Relaxed structures: Ga5AlB2N8

Hydrostatic pressure was applied to Ga5AlB2N8. The atoms and the lattice relaxed at each pressure.

Ga5AlB2N8 (P3m1), unstable to distortion according to a learned potential, relaxed in HSE06 (VASP):
{"group": "P3m1", "cell": {"a": 3.037, "c": 19.799}, "sites": [["Al", "1a", 0, 0, 0.8657], ["B", "1c", "2/3", "1/3", 0.2548], ["B", "1c", "2/3", "1/3", 0.7585], ["Ga", "1a", 0, 0, 0.1306], ["Ga", "1a", 0, 0, 0.3669], ["Ga", "1a", 0, 0, 0.6343], ["Ga", "1c", "2/3", "1/3", 0.5006], ["Ga", "1c", "2/3", "1/3", 0.9969], ["N", "1a", 0, 0, 0.2288], ["N", "1a", 0, 0, 0.4639], ["N", "1a", 0, 0, 0.7324], ["N", "1a", 0, 0, 0.9597], ["N", "1c", "2/3", "1/3", 0.0939], ["N", "1c", "2/3", "1/3", 0.331], ["N", "1c", "2/3", "1/3", 0.5976], ["N", "1c", "2/3", "1/3", 0.8343]]}

Ga5AlB2N8 (P3m1), unstable to distortion according to a learned potential, relaxed in PBEsol (VASP):
{"group": "P3m1", "cell": {"a": 3.036, "c": 19.856}, "sites": [["Al", "1a", 0, 0, 0.8658], ["B", "1c", "2/3", "1/3", 0.2546], ["B", "1c", "2/3", "1/3", 0.7581], ["Ga", "1a", 0, 0, 0.1309], ["Ga", "1a", 0, 0, 0.3672], ["Ga", "1a", 0, 0, 0.6343], ["Ga", "1c", "2/3", "1/3", 0.5007], ["Ga", "1c", "2/3", "1/3", 0.9974], ["N", "1a", 0, 0, 0.2288], ["N", "1a", 0, 0, 0.4639], ["N", "1a", 0, 0, 0.7322], ["N", "1a", 0, 0, 0.9599], ["N", "1c", "2/3", "1/3", 0.094], ["N", "1c", "2/3", "1/3", 0.3308], ["N", "1c", "2/3", "1/3", 0.5974], ["N", "1c", "2/3", "1/3", 0.8339]]}

Ga5AlB2N8 (P3m1), unstable to distortion according to a learned potential, relaxed in r2SCAN (VASP):
{"group": "P3m1", "cell": {"a": 3.045, "c": 19.861}, "sites": [["Al", "1a", 0, 0, 0.8656], ["B", "1c", "2/3", "1/3", 0.2549], ["B", "1c", "2/3", "1/3", 0.7588], ["Ga", "1a", 0, 0, 0.1305], ["Ga", "1a", 0, 0, 0.3671], ["Ga", "1a", 0, 0, 0.6344], ["Ga", "1c", "2/3", "1/3", 0.5008], ["Ga", "1c", "2/3", "1/3", 0.9968], ["N", "1a", 0, 0, 0.2286], ["N", "1a", 0, 0, 0.464], ["N", "1a", 0, 0, 0.7324], ["N", "1a", 0, 0, 0.9593], ["N", "1c", "2/3", "1/3", 0.0937], ["N", "1c", "2/3", "1/3", 0.331], ["N", "1c", "2/3", "1/3", 0.5976], ["N", "1c", "2/3", "1/3", 0.8344]]}

Ga5AlB2N8 (P3m1), at 3 GPa, relaxed in HSE06 (VASP):
{"group": "P3m1", "cell": {"a": 3.022, "c": 19.731}, "sites": [["Al", "1a", 0, 0, 0.8657], ["B", "1c", "2/3", "1/3", 0.2546], ["B", "1c", "2/3", "1/3", 0.7584], ["Ga", "1a", 0, 0, 0.1307], ["Ga", "1a", 0, 0, 0.3669], ["Ga", "1a", 0, 0, 0.6344], ["Ga", "1c", "2/3", "1/3", 0.5007], ["Ga", "1c", "2/3", "1/3", 0.997], ["N", "1a", 0, 0, 0.2288], ["N", "1a", 0, 0, 0.4639], ["N", "1a", 0, 0, 0.7324], ["N", "1a", 0, 0, 0.9597], ["N", "1c", "2/3", "1/3", 0.0939], ["N", "1c", "2/3", "1/3", 0.3309], ["N", "1c", "2/3", "1/3", 0.5976], ["N", "1c", "2/3", "1/3", 0.8343]]}

Ga5AlB2N8 (P3m1), at 3 GPa, relaxed in PBEsol (VASP):
{"group": "P3m1", "cell": {"a": 3.02, "c": 19.785}, "sites": [["Al", "1a", 0, 0, 0.8659], ["B", "1c", "2/3", "1/3", 0.2544], ["B", "1c", "2/3", "1/3", 0.758], ["Ga", "1a", 0, 0, 0.131], ["Ga", "1a", 0, 0, 0.3673], ["Ga", "1a", 0, 0, 0.6344], ["Ga", "1c", "2/3", "1/3", 0.5008], ["Ga", "1c", "2/3", "1/3", 0.9974], ["N", "1a", 0, 0, 0.2288], ["N", "1a", 0, 0, 0.4638], ["N", "1a", 0, 0, 0.7322], ["N", "1a", 0, 0, 0.9598], ["N", "1c", "2/3", "1/3", 0.094], ["N", "1c", "2/3", "1/3", 0.3307], ["N", "1c", "2/3", "1/3", 0.5974], ["N", "1c", "2/3", "1/3", 0.8339]]}

Ga5AlB2N8 (P3m1), at 6 GPa, relaxed in HSE06 (VASP):
{"group": "P3m1", "cell": {"a": 3.008, "c": 19.666}, "sites": [["Al", "1a", 0, 0, 0.8658], ["B", "1c", "2/3", "1/3", 0.2545], ["B", "1c", "2/3", "1/3", 0.7583], ["Ga", "1a", 0, 0, 0.1308], ["Ga", "1a", 0, 0, 0.367], ["Ga", "1a", 0, 0, 0.6345], ["Ga", "1c", "2/3", "1/3", 0.5008], ["Ga", "1c", "2/3", "1/3", 0.9971], ["N", "1a", 0, 0, 0.2288], ["N", "1a", 0, 0, 0.4638], ["N", "1a", 0, 0, 0.7324], ["N", "1a", 0, 0, 0.9597], ["N", "1c", "2/3", "1/3", 0.0939], ["N", "1c", "2/3", "1/3", 0.3309], ["N", "1c", "2/3", "1/3", 0.5976], ["N", "1c", "2/3", "1/3", 0.8343]]}

Ga5AlB2N8 (P3m1), at 6 GPa, relaxed in PBEsol (VASP):
{"group": "P3m1", "cell": {"a": 3.006, "c": 19.719}, "sites": [["Al", "1a", 0, 0, 0.8659], ["B", "1c", "2/3", "1/3", 0.2543], ["B", "1c", "2/3", "1/3", 0.7579], ["Ga", "1a", 0, 0, 0.1311], ["Ga", "1a", 0, 0, 0.3674], ["Ga", "1a", 0, 0, 0.6345], ["Ga", "1c", "2/3", "1/3", 0.5009], ["Ga", "1c", "2/3", "1/3", 0.9975], ["N", "1a", 0, 0, 0.2288], ["N", "1a", 0, 0, 0.4638], ["N", "1a", 0, 0, 0.7322], ["N", "1a", 0, 0, 0.9598], ["N", "1c", "2/3", "1/3", 0.0939], ["N", "1c", "2/3", "1/3", 0.3307], ["N", "1c", "2/3", "1/3", 0.5974], ["N", "1c", "2/3", "1/3", 0.8339]]}

Ga5AlB2N8 (P3m1), at 6 GPa, relaxed in r2SCAN (VASP):
{"group": "P3m1", "cell": {"a": 3.016, "c": 19.726}, "sites": [["Al", "1a", 0, 0, 0.8657], ["B", "1c", "2/3", "1/3", 0.2546], ["B", "1c", "2/3", "1/3", 0.7586], ["Ga", "1a", 0, 0, 0.1307], ["Ga", "1a", 0, 0, 0.3673], ["Ga", "1a", 0, 0, 0.6347], ["Ga", "1c", "2/3", "1/3", 0.501], ["Ga", "1c", "2/3", "1/3", 0.9969], ["N", "1a", 0, 0, 0.2286], ["N", "1a", 0, 0, 0.4639], ["N", "1a", 0, 0, 0.7325], ["N", "1a", 0, 0, 0.9592], ["N", "1c", "2/3", "1/3", 0.0936], ["N", "1c", "2/3", "1/3", 0.3308], ["N", "1c", "2/3", "1/3", 0.5976], ["N", "1c", "2/3", "1/3", 0.8344]]}

Ga5AlB2N8 (P3m1), at 12 GPa, relaxed in HSE06 (VASP):
{"group": "P3m1", "cell": {"a": 2.983, "c": 19.549}, "sites": [["Al", "1a", 0, 0, 0.8659], ["B", "1c", "2/3", "1/3", 0.2542], ["B", "1c", "2/3", "1/3", 0.7581], ["Ga", "1a", 0, 0, 0.131], ["Ga", "1a", 0, 0, 0.3672], ["Ga", "1a", 0, 0, 0.6347], ["Ga", "1c", "2/3", "1/3", 0.5009], ["Ga", "1c", "2/3", "1/3", 0.9972], ["N", "1a", 0, 0, 0.2288], ["N", "1a", 0, 0, 0.4638], ["N", "1a", 0, 0, 0.7325], ["N", "1a", 0, 0, 0.9596], ["N", "1c", "2/3", "1/3", 0.0938], ["N", "1c", "2/3", "1/3", 0.3307], ["N", "1c", "2/3", "1/3", 0.5976], ["N", "1c", "2/3", "1/3", 0.8342]]}

Ga5AlB2N8 (P3m1), at 12 GPa, relaxed in PBEsol (VASP):
{"group": "P3m1", "cell": {"a": 2.978, "c": 19.599}, "sites": [["Al", "1a", 0, 0, 0.866], ["B", "1c", "2/3", "1/3", 0.254], ["B", "1c", "2/3", "1/3", 0.7576], ["Ga", "1a", 0, 0, 0.1313], ["Ga", "1a", 0, 0, 0.3676], ["Ga", "1a", 0, 0, 0.6348], ["Ga", "1c", "2/3", "1/3", 0.5011], ["Ga", "1c", "2/3", "1/3", 0.9976], ["N", "1a", 0, 0, 0.2288], ["N", "1a", 0, 0, 0.4637], ["N", "1a", 0, 0, 0.7323], ["N", "1a", 0, 0, 0.9597], ["N", "1c", "2/3", "1/3", 0.0938], ["N", "1c", "2/3", "1/3", 0.3305], ["N", "1c", "2/3", "1/3", 0.5973], ["N", "1c", "2/3", "1/3", 0.8338]]}

Ga5AlB2N8 (P3m1), at 12 GPa, relaxed in r2SCAN (VASP):
{"group": "P3m1", "cell": {"a": 2.99, "c": 19.606}, "sites": [["Al", "1a", 0, 0, 0.8658], ["B", "1c", "2/3", "1/3", 0.2543], ["B", "1c", "2/3", "1/3", 0.7584], ["Ga", "1a", 0, 0, 0.1309], ["Ga", "1a", 0, 0, 0.3674], ["Ga", "1a", 0, 0, 0.6349], ["Ga", "1c", "2/3", "1/3", 0.5011], ["Ga", "1c", "2/3", "1/3", 0.9971], ["N", "1a", 0, 0, 0.2286], ["N", "1a", 0, 0, 0.4638], ["N", "1a", 0, 0, 0.7325], ["N", "1a", 0, 0, 0.9592], ["N", "1c", "2/3", "1/3", 0.0935], ["N", "1c", "2/3", "1/3", 0.3306], ["N", "1c", "2/3", "1/3", 0.5976], ["N", "1c", "2/3", "1/3", 0.8343]]}
